Tetragonal Sr5CaHg4 from first principles

Sr5CaHg4 was modelled from Sr5CaMg4 (P4/mmm) by replacing Mg by Hg.

How was it computed?
r2SCAN: meta-GGA DFT (VASP), gave the structure
PBEsol: plane-wave DFT (VASP), relaxed for itself
PET-OMat-S: machine-learned potential, relaxed for itself

Computing times, on virtual CPUs of a shared Intel Xeon server
Method | k-points | One run
r2SCAN (VASP) | 8×8×2 | not given
r2SCAN (GPAW) | 8×8×2 | 6.9 min on 8 CPUs
PBEsol (VASP) | 8×8×2 | not given
OFR2 (VASP) | 8×8×2 | not given
PET-OMat-S | n/a | under 1 s on 1 CPU
One run is the wall time to compute the 10-atom cell from scratch, at fixed geometry with those k-points, plus any analysis of its bands, orbitals and charges, which differs between methods.

The density of states is a broadened average over interpolated bands, and can be 20% or more from the value at the Fermi level itself.

Where are the atoms?
The crystal is tetragonal (P4/mmm). Its primitive cell in POSCAR format:
Sr5CaHg4
1.0
3.9748 0 0
0 3.9748 0
0 0 21.9429
Hg Ca Sr
4 1 5
Direct
0.5 0.5 0.0903
0.5 0.5 0.9097
0.5 0.5 0.2744
0.5 0.5 0.7256
0.5 0.5 0.5
0 0 0
0 0 0.1807
0 0 0.8193
0 0 0.3588
0 0 0.6412

What does the calculation predict?
Formation energy (eV/atom): r2SCAN gives −0.475, PBEsol gives −0.471, PET-OMat-S gives −0.436
Volume per atom (Å³): r2SCAN gives 34.67, PBEsol gives 33.21, PET-OMat-S gives 35.56
Bulk modulus (GPa): PET-OMat-S gives 22
Density of states at E_F (states/eV per atom): r2SCAN gives 0.72, PBEsol gives 0.73

It has no band gap in r2SCAN, and the states at the Fermi level are mainly Hg p and Sr d.

What is known of its stability?
At 0 K, PET-OMat-S finds no imaginary vibration in a supercell of 40 atoms.